Computed properties of La4CuAu2Ge (Pmm2)

La4CuAu2Ge was derived from La4Au3Ge (Pmm2) by replacing 33.3% of the Au by Cu in an ordered pattern.

Method
PBEsol: plane-wave DFT (our DFT code), gave the structure
HSE06: hybrid DFT (our DFT code), relaxed for itself
MACE-MPA-0: machine-learned potential, relaxed for itself
r2SCAN: meta-GGA DFT (our DFT code), relaxed for itself

Computing times, on virtual CPUs of a shared AMD EPYC server
Method | k-points | One run
PBEsol (our DFT code) | 10×9×4 | 1.9 min on 1 CPU
r2SCAN (our DFT code) | 10×9×4 | 2.1 min on 1 CPU
TM (VASP) | 10×9×4 | not given
HISS (our DFT code) | 8×7×3 | 84 s on 6 CPUs
HSE06 (our DFT code) | 8×7×3 | 76 s on 6 CPUs
MACE-MPA-0 | n/a | under 1 s on 1 CPU
One run is the wall time to compute the 8-atom cell from scratch, at fixed geometry with those k-points, plus any analysis of its bands, orbitals and charges, which differs between methods.

HSE06 tends to make a metal's bands too wide and its moments too large, so a GGA is often nearer to measurement. The density of states is a broadened average over interpolated bands, and can be 20% or more from the value at the Fermi level itself.

Structure
The crystal is orthorhombic (Pmm2). Its primitive cell in extended XYZ format, in Å:
8
Lattice="4.1505 0 0 0 4.4907 0 0 0 11.1232" pbc="T T T"
Ge 2.075 2.245 0.6
La 0 0 10.995
La 0 2.245 3.009
La 2.075 0 5.597
La 2.075 2.245 8.678
Cu 0 0 7.866
Au 0 2.245 6.256
Au 2.075 0 2.422

Properties
Property | PBEsol | HSE06 | MACE-MPA-0 | r2SCAN
Formation energy (eV/atom) | −0.618 | −0.678 | −0.649 | −0.706
Volume per atom (Å³) | 25.92 | 27.41 | 27.45 | 27.15
Bulk modulus (GPa) | 65 | n/a | 50 | 61
Density of states within 0.4 eV of E_F (states/eV per atom) | 0.97 | 0.75 | n/a | 0.89
Shear modulus (GPa) | 15 | n/a | 14 | 13
Debye temperature from elasticity (K) | 150 | n/a | 143 | 139

It has no band gap in PBEsol. It has none in HISS or HSE06 either. PBEsol in the program GPAW has no result, as it didn't converge within the allowed steps. LDA in the program GPAW has no result, as it didn't converge within the allowed steps.

Stability
At 0 K, PBEsol finds no imaginary vibration at the zone centre. Its PBEsol energy of mixing from La4Au3Ge and La4Cu3Ge in the Pmm2 structure is +4 meV/atom.